Crystal record: Ru6Ag6CuNi3 (Fmm2)

This crystal was modelled from Ru3Co3Cu2 (Pmm2; itself made from Co by substitution) by replacing 75% of the Cu by Ni in an ordered pattern, then replacing Co by Ag.

Structure relaxed by r2SCAN in a DFT program. Relaxed separately: PBEsol and the machine-learned potential SevenNet-l3i5.

Computing times, on virtual CPUs of a shared AMD EPYC server
Method | k-points | One run
r2SCAN | 6×6×6 | 2.2 min on 2 CPUs
PBEsol | 6×6×6 | 2.9 min on 1 CPU
r2SCAN+rVV10 | 6×6×6 | 92 s on 2 CPUs
SevenNet-l3i5 | n/a | under 1 s on 1 CPU
One run is the wall time to compute the 16-atom cell from scratch, at fixed geometry with those k-points, plus any analysis of its bands, orbitals and charges, which differs between methods.

The properties listed below are for a state with no moment on Ni. The density of states is a broadened average over interpolated bands, and can be 20% or more from the value at the Fermi level itself.

The crystal is orthorhombic (Fmm2). Its primitive cell in POSCAR format:
Ru6Ag6CuNi3
1.0
-4.2978 0 -5.0078
4.2978 0 -5.0078
4.2978 -5.2901 0
Ag Cu Ni Ru
6 1 3 6
Direct
0.211 0.9545 0.2545
0.709 0.4565 0.2545
0.4565 0.709 0.7455
0.9545 0.211 0.7455
0.4191 0.9195 0.9997
0.9195 0.4191 0.0003
0.1713 0.1713 0.5
0.6852 0.6852 0.5
0.84 0.84 0
0.34 0.34 0
0.2842 0.5307 0.2535
0.7815 0.0303 0.2511
0.5843 0.083 0.5
0.083 0.5843 0.5
0.5307 0.2842 0.7465
0.0303 0.7815 0.7489

At 0 K, SevenNet-l3i5 finds no imaginary vibration at the zone centre. In r2SCAN it is unstable against its elements.

Property | r2SCAN | PBEsol | SevenNet-l3i5
Formation energy (eV/atom) | 0.427 | 0.402 | 0.399
Volume per atom (Å³) | 14.23 | 13.91 | 14.71
Bulk modulus (GPa) | n/a | n/a | 162
Density of states within 0.4 eV of E_F (states/eV per atom) | 0.97 | 1.04 | n/a

It has no band gap in r2SCAN, and the states at the Fermi level are mainly Ru d and Ni d. The hybrid HSE06 in a DFT program has no result, as its electronic state failed the program's own checks.